Computed properties of AlGa7Ge4O20 (P2)

AlGa7Ge4O20 was built from Ga2GeO5 (Pnnm) by replacing 12.5% of the Ga by Al in an ordered pattern.

How was it computed?
Structure relaxed by r2SCAN in the program VASP. Also run on that structure: the hybrid HSE06 (VASP). Relaxed separately: PBEsol (VASP).

Computing times, on virtual CPUs of a shared Intel Xeon server
Method | k-points | One run
r2SCAN (VASP) | 3×3×4 | 4.1 min on 16 CPUs
PBEsol (VASP) | 3×3×4 | 4.6 min on 12 CPUs
LAK (VASP) | 3×3×4 | 5.7 min on 16 CPUs
OFR2 (VASP) | 3×3×4 | 4 min on 12 CPUs
HSE06 (VASP) | 2×2×2 | 20 min on 16 CPUs
One run is the wall time to compute the 32-atom cell from scratch, at fixed geometry with those k-points, plus any analysis of its bands, orbitals and charges, which differs between methods.

Optical values are for the mean permittivity over polarisations, from direct transitions, broadened by 0.1 eV or more, and lack excitons, local fields and phonons. They have a k-mesh of their own (4×4×6), which can leave them a few per cent off. For HSE06 they come from the transitions of r2SCAN, all moved by the difference between the direct gaps, which can jump by a few tenths of an eV where that gap changes its k-point or its bands. The onset of absorption is not the band gap. In tests on known crystals, it was typically 23% too low in PBEsol and 8% too low in r2SCAN, but 9% too high with the hybrid HSE06.

Where are the atoms?
The crystal is monoclinic, P2 (No. 3), with a = 8.117 Å, b = 5.831 Å, c = 8.267 Å, β = 90.3°. Its sites are O 2e (0.071, 0.009, 0.865), 2e (0.423, 0.501, 0.363), 2e (0.100, 0.997, 0.402), 2e (0.600, 0.497, 0.099), 2e (0.430, 0.001, 0.360), 2e (0.070, 0.492, 0.866), 2e (0.221, 0.246, 0.124), 2e (0.227, 0.757, 0.124), 2e (0.272, 0.256, 0.625), 2e (0.271, 0.744, 0.629); Al 1a (0, 0.245, 0); Ga 1a (0, 0.757, 0), 1d (1/2, 0.257, 1/2), 1d (1/2, 0.745, 1/2), 2e (0.130, 0.000, 0.642), 2e (0.368, 0.499, 0.138); Ge 2e (0.244, 0.002, 0.247), 2e (0.748, 0.498, 0.250).

What does the calculation predict?
Property | Method and value
Band gap (eV) | r2SCAN gives 3.29, HSE06 gives 4.53, PBEsol gives 2.62
Formation energy (eV/atom) | r2SCAN gives −2.096, PBEsol gives −1.973
Volume per atom (Å³) | r2SCAN gives 12.23, PBEsol gives 12.26
Onset of strong absorption (10 per μm), in eV | r2SCAN gives 5.11, HSE06 gives 5.83, PBEsol gives 4.45

In r2SCAN the gap is direct; the valence edge is mainly O p; the conduction edge is mainly Ga s and O s.